Relaxed structures: Mg3Sb2

One point defect at a time was put into Mg3Sb2: Mg vacancy (6-fold site); Sb vacancy. The perfect cell has 45 atoms. Its lattice was held, and the atoms relaxed.

A neutral Mg vacancy (6-fold site) in Mg3Sb2 (P-3m1), 45-atom cell, relaxed in r2SCAN:
{"group": "R-3m", "cell": {"a": 13.704, "c": 21.73}, "sites": [["Mg", "6c", 0, 0, 0.3312], ["Mg", "18f", 0, 0.3323, 0], ["Mg", "18h", 0.1091, 0.2182, 0.1179], ["Mg", "18h", 0.1098, 0.5549, 0.4576], ["Mg", "18h", 0.1101, 0.5551, 0.1226], ["Sb", "18h", 0.1073, 0.5536, 0.5927], ["Sb", "18h", 0.1106, 0.2212, 0.2554], ["Sb", "18h", 0.1109, 0.2217, 0.5907]]}
